Computed properties of Lu4IrCuZn2 (R-3m)

The starting structure is that of Sc2PtZn (Fm-3m), with Sc replaced by Lu and Pt replaced by equal parts of Ir and Cu in one ordered arrangement.

How was it computed?
We optimised the atoms and lattice with plane-wave r2SCAN in our DFT code, keeping the symmetry. For comparison we relaxed it with PBEsol (our DFT code) and the machine-learned potential SevenNet-l3i5.

Computing times, on virtual CPUs of a shared Intel Xeon (Granite Rapids) server
Method | k-points | One run
r2SCAN (our DFT code) | 8×8×8 | 70 s on 6 CPUs
r2SCAN (VASP) | 8×8×8 | not given
PBEsol (our DFT code) | 8×8×8 | 51 s on 4 CPUs
r2SCAN+D3(BJ) (our DFT code) | 8×8×8 | 3.8 min on 1 CPU
SevenNet-l3i5 | n/a | under 1 s on 1 CPU
One run is the wall time to compute the 8-atom cell from scratch, at fixed geometry with those k-points, plus any analysis of its bands, orbitals and charges, which differs between methods.

The density of states is a broadened average over interpolated bands, and can be 20% or more from the value at the Fermi level itself.

Where are the atoms?
The crystal is trigonal (R-3m). Its primitive cell in JSON:
{"lattice_angstrom": [[2.4035, 4.163, 0.0], [-2.4035, 4.163, 0.0], [0.0, -2.7753, 7.8516]], "species": ["Cu", "Zn", "Zn", "Lu", "Lu", "Lu", "Lu", "Ir"], "fractional": [[0.5, 0.5, 0.5], [0.248, 0.248, 0.7438], [0.752, 0.752, 0.2562], [0.6266, 0.6266, 0.8799], [0.3734, 0.3734, 0.1201], [0.1231, 0.1231, 0.3694], [0.8769, 0.8769, 0.6306], [0.0, 0.0, 0.0]]}

What does the calculation predict?
Property | r2SCAN | PBEsol | SevenNet-l3i5
Formation energy (eV/atom) | −0.556 | −0.486 | −0.518
Volume per atom (Å³) | 19.64 | 19.17 | 20.16
Bulk modulus (GPa) | n/a | 95 | 84
Density of states at E_F (states/eV per atom) | 0.38 | 0.42 | n/a
Shear modulus (GPa) | n/a | 46 | 25
Debye temperature from elasticity (K) | n/a | 245 | 185

It has no band gap in r2SCAN. With 11×11×11 k-points in place of 8×8×8, r2SCAN gives a density of states at E_F of 0.42 states/eV per atom.

What is known of its stability?
At 0 K, PBEsol finds no imaginary vibration at the zone centre.